Crystal record: Zr6AuAg (Pm-3)

The starting structure is a calculated one from the Alexandria database (agm003766420).

The geometry is from r2SCAN (our DFT code, 500 eV cutoff) under symmetry constraints. Values from the hybrid HSE06 (our DFT code) and PBEsol (our DFT code) follow a separate relaxation.

Computing times, on virtual CPUs of a shared Intel Xeon server
Method | k-points | One run
r2SCAN (our DFT code) | 7×7×7 | 75 s on 1 CPU
PBEsol (our DFT code) | 7×7×7 | 38 s on 1 CPU
MS1 (VASP) | 7×7×7 | not given
r2SCAN+SOC (our DFT code) | 7×7×7 | 76 s on 2 CPUs
HSE06 (our DFT code) | 6×6×6 | 76 s on 6 CPUs
One run is the wall time to compute the 8-atom cell from scratch, at fixed geometry with those k-points, plus any analysis of its bands, orbitals and charges, which differs between methods.

The resistivity is only the part that phonons cause in a perfect, ordered crystal, by the Boltzmann equation with harmonic phonons and no thermal expansion. In tests, half of 74 compounds measured 1.1 to 2 times r2SCAN's value, or 1.2 to 2.1 times PBEsol's, in part from their defects. A quarter measured more, carbides often several times as much, and a few about a third less than was computed. Spin-orbit coupling is left out, and can matter with Au: in tests with Ta, W, Re, Ir and Pt, leaving it out put the resistivity 4 to 36% low. With a mean free path under about 3 nm a real metal's resistivity begins to saturate. That is left out, and may be why PBEsol puts titanium's and vanadium's about 25% high. Vanadium's is 60% high in r2SCAN, which makes its coupling too strong. HSE06 tends to make a metal's bands too wide and its moments too large, so a GGA is often nearer to measurement. The density of states is a broadened average over interpolated bands, and can be 20% or more from the value at the Fermi level itself.

Property | r2SCAN | HSE06 | PBEsol
Formation energy (eV/atom) | −0.199 | −0.162 | −0.230
Volume per atom (Å³) | 21.13 | 21.10 | 20.40
Resistivity from phonons at 300 K (mean over directions), in μΩ cm | 59.6 | n/a | 55.3
Bulk modulus (GPa) | n/a | n/a | 121
Density of states at E_F (states/eV per atom) | 1.11 | 0.75 | 1.21

It has no band gap in r2SCAN, and the states at the Fermi level are mainly Zr d. It has none in HSE06 either.

At 0 K, r2SCAN finds no imaginary vibration in a supercell of 64 atoms.

The crystal is cubic, Pm-3 (No. 200), with a = 5.529 Å. Its sites are Zr 6f (0, 1/2, 0.252); Ag 1a (0, 0, 0); Au 1b (1/2, 1/2, 1/2).